Relaxed structures: BiPO4

Films of BiPO4 with (001) faces were cut to different thicknesses. Each has the bulk's composition, and bare surfaces. The in-plane lattice was held at the bulk's, and all atoms relaxed.

The (001) surface of BiPO4 (Cmcm), 3.6 Å film, relaxed in r2SCAN (VASP):
6
Lattice="4.7353 0.0144 0 -0.4426 4.7146 0 0 0 15.4236" pbc="T T F"
O 3.504 3.861 6.494
Bi 0.419 0.462 7.712
O 3.141 1.633 7.712
P 2.843 3.132 7.712
O 1.322 3.284 7.712
O 3.504 3.861 8.93

The (001) surface of BiPO4 (Cmcm), 7.2 Å film, relaxed in r2SCAN (VASP):
12
Lattice="4.7353 0.0144 0 -0.4426 4.7146 0 0 0 19.017" pbc="T T F"
O 3.471 3.824 6.587
Bi 0.513 0.565 7.752
P 2.829 3.116 7.777
O 3.133 1.618 7.85
O 1.309 3.275 7.85
O 3.517 3.874 8.991
O 0.776 0.855 10.026
O 2.984 1.454 11.167
P 1.464 1.613 11.24
O 1.16 3.111 11.167
Bi 3.78 4.164 11.265
O 0.822 0.905 12.43

The (001) surface of BiPO4 (Cmcm), 14.4 Å film, relaxed in r2SCAN (VASP):
24
Lattice="4.7353 0.0144 0 -0.4426 4.7146 0 0 0 26.2038" pbc="T T F"
O 3.481 3.835 6.543
Bi 0.505 0.556 7.747
P 2.834 3.122 7.729
O 3.136 1.623 7.805
O 1.313 3.278 7.805
O 3.512 3.869 8.952
O 0.799 0.88 10.062
O 2.987 1.46 11.256
P 1.465 1.613 11.26
O 1.165 3.114 11.256
Bi 3.706 4.083 11.302
O 0.815 0.898 12.47
O 3.477 3.831 13.734
Bi 0.586 0.646 14.902
O 3.128 1.615 14.947
P 2.828 3.116 14.943
O 1.306 3.269 14.947
O 3.494 3.849 16.142
O 0.78 0.86 17.252
O 2.98 1.451 18.399
O 1.157 3.106 18.399
P 1.459 1.607 18.475
Bi 3.788 4.173 18.457
O 0.812 0.894 19.66
